Computed properties of BiSeS (C2/m)

The starting structure is that of BiS2 (C2/m), with 1/2 of the S replaced by Se in one ordered arrangement.

How was it computed?
We optimised the atoms and lattice with plane-wave PBE+D3(BJ) in GPAW, keeping the symmetry. We then ran the hybrid HSE06@PBE (GPAW) on the result. For comparison we relaxed it with the machine-learned potential PET-OMat-S+D3(BJ).

Computing times, on virtual CPUs of a shared server
Method | k-points | One run
PBE+D3(BJ) (GPAW) | 7×7×7 | 7.7 min on 8 CPUs
r2SCAN (VASP) | 7×7×7 | not given
HSE06@PBE (GPAW) | 4×4×4 | 30 min on 8 CPUs
PET-OMat-S+D3(BJ) | n/a | under 1 s on 1 CPU
One run is the wall time to compute the 12-atom cell from scratch, at fixed geometry with those k-points, plus any analysis of its bands, orbitals and charges, which differs between methods.

The HSE06@PBE k-mesh misses a band edge, which was reached by a step of 0.18 eV along the PBE+D3(BJ) bands. Spin-orbit coupling is left out of the properties listed below, though the crystal holds Bi. The formation energy's elemental references include the S8 molecule.

What does the calculation predict?
Method | Band gap (eV) | Formation energy (eV/atom) | Volume per atom (Å³)
PBE+D3(BJ) | 0.63 | −0.371 | 24.86
HSE06@PBE | 1.19 | n/a | n/a
PET-OMat-S+D3(BJ) | n/a | −0.363 | 24.67

In PBE+D3(BJ) the gap is indirect; the valence edge is mainly Se p.

What is known of its stability?
At 0 K, PET-OMat-S+D3(BJ) finds it unstable against strain.

Where are the atoms?
The crystal is monoclinic (C2/m). Its primitive cell in POSCAR format:
BiSeS
1.0
0 -4.0723 0
-8.1111 2.0362 -0.1271
-1.0701 2.0362 -9.0477
S Se Bi
4 4 4
Direct
0.7866 0.4212 0.152
0.9252 0.8815 0.9689
0.2134 0.5788 0.848
0.0748 0.1185 0.0311
0.3505 0.0298 0.6713
0.0375 0.6385 0.4364
0.6495 0.9702 0.3287
0.9625 0.3615 0.5636
0.2947 0.2029 0.3865
0.3934 0.6703 0.1165
0.6066 0.3297 0.8835
0.7053 0.7971 0.6135